Relaxed structures: NiIr

The Ni and Ir atoms of NiIr were arranged in different patterns on the sites that they share. All patterns used one cell of 8 atoms, and the atoms and the lattice relaxed.

NiIr (R-3m), relaxed in PBE (VASP):
{"group": "R-3m", "cell": {"a": 2.674, "c": 12.504}, "sites": [["Ir", "3b", 0, 0, 0.5], ["Ni", "3a", 0, 0, 0]]}
